Relaxed structures: ScAu

The outermost plane of Sc on both faces of a (110) film of ScAu was replaced by Li, Ti or Mn. The film has 12 atoms in its cell. They relaxed, at the in-plane lattice that an earlier step gave it.

A (110) film of ScAu, about 14 Å thick, relaxed in PBEsol:
12
Lattice="3.354 0 0 0 4.7432 0 0 0 24.867" pbc="T T F"
Sc 0 2.372 6.39
Au 1.677 0 6.68
Au 1.677 2.372 8.674
Sc 0 0 8.9
Sc 0 2.372 11.172
Au 1.677 0 11.378
Au 1.677 2.372 13.489
Sc 0 0 13.695
Sc 0 2.372 15.967
Au 1.677 0 16.193
Au 1.677 2.372 18.187
Sc 0 0 18.477

A (110) film of ScAu, about 14 Å thick, with Li for the outermost Sc, relaxed in PBEsol:
12
Lattice="3.354 0 0 0 4.7432 0 0 0 25.0869" pbc="T T F"
Au 1.677 0 6.754
Li 0 2.372 6.761
Sc 0 0 8.874
Au 1.677 2.372 9.158
Au 1.677 0 11.188
Sc 0 2.372 11.398
Sc 0 0 13.688
Au 1.677 2.372 13.899
Au 1.677 0 15.929
Sc 0 2.372 16.213
Li 0 0 18.326
Au 1.677 2.372 18.333

A (110) film of ScAu, about 14 Å thick, with Ti for the outermost Sc, spin-polarized, relaxed in PBEsol:
12
Lattice="3.354 0 0 0 4.7432 0 0 0 25.0869" pbc="T T F"
Au 1.677 0 6.69
Ti 0 2.372 6.824
Sc 0 0 8.878
Au 1.677 2.372 9.105
Au 1.677 0 11.228
Sc 0 2.372 11.418
Sc 0 0 13.668
Au 1.677 2.372 13.859
Au 1.677 0 15.982
Sc 0 2.372 16.209
Ti 0 0 18.263
Au 1.677 2.372 18.397

A (110) film of ScAu, about 14 Å thick, with Mn for the outermost Sc, spin-polarized, relaxed in PBEsol:
12
Lattice="3.354 0 0 0 4.7432 0 0 0 25.0869" pbc="T T F"
Au 1.677 0 6.715
Mn 0 2.372 6.893
Sc 0 0 8.863
Au 1.677 2.372 9.15
Au 1.677 0 11.183
Sc 0 2.372 11.423
Sc 0 0 13.664
Au 1.677 2.372 13.904
Au 1.677 0 15.936
Sc 0 2.372 16.224
Mn 0 0 18.194
Au 1.677 2.372 18.372
